Computed properties of Sr2Ag6Sn (P-3m1)

The starting structure is a calculated one from the Alexandria database (agm005725217).

How was it computed?
The geometry is from r2SCAN (our DFT code, 500 eV cutoff) under symmetry constraints. Values from PBEsol (our DFT code) and the machine-learned potential PET-MAD-S 1.6 follow a separate relaxation.

Computing times, on virtual CPUs of a shared AMD EPYC server
Method | k-points | One run
r2SCAN (our DFT code) | 7×7×5 | 73 s on 1 CPU
r2SCAN (VASP) | 7×7×5 | not given
PBEsol (our DFT code) | 7×7×5 | 45 s on 1 CPU
r2SCAN+D3(BJ)-ATM (our DFT code) | 7×7×5 | 56 s on 1 CPU
HSE06 (our DFT code) | 7×7×5 | 85 s on 8 CPUs
PET-MAD-S 1.6 | n/a | under 1 s on 1 CPU
One run is the wall time to compute the 9-atom cell from scratch, at fixed geometry with those k-points, plus any analysis of its bands, orbitals and charges, which differs between methods.

The density of states is a broadened average over interpolated bands, and can be 20% or more from the value at the Fermi level itself.

Where are the atoms?
The crystal is trigonal (P-3m1). Its primitive cell in POSCAR format:
Sr2Ag6Sn
1.0
6.0432 0 0
-3.0216 5.2336 0
0 0 6.5645
Sr Ag Sn
2 6 1
Direct
0.3333 0.6667 0.1492
0.6667 0.3333 0.8508
0.1775 0.8225 0.6598
0.8225 0.1775 0.3402
0.1775 0.3549 0.6598
0.8225 0.6451 0.3402
0.6451 0.8225 0.6598
0.3549 0.1775 0.3402
0 0 0

What does the calculation predict?
Formation energy (eV/atom): r2SCAN gives −0.248, PBEsol gives −0.245, PET-MAD-S 1.6 gives −0.247
Volume per atom (Å³): r2SCAN gives 23.07, PBEsol gives 22.19, PET-MAD-S 1.6 gives 23.11
Bulk modulus (GPa): PBEsol gives 65, PET-MAD-S 1.6 gives 55
Density of states at E_F (states/eV per atom): r2SCAN gives 0.43, PBEsol gives 0.45
Shear modulus (GPa): PBEsol gives 9, PET-MAD-S 1.6 gives 12
Debye temperature from elasticity (K): PBEsol gives 126, PET-MAD-S 1.6 gives 150
Highest phonon at Γ (cm⁻¹): PBEsol gives 160, PET-MAD-S 1.6 gives 148

It has no band gap in r2SCAN. It has none in HSE06 either.

What is known of its stability?
At 0 K, PBEsol finds no imaginary vibration at the zone centre.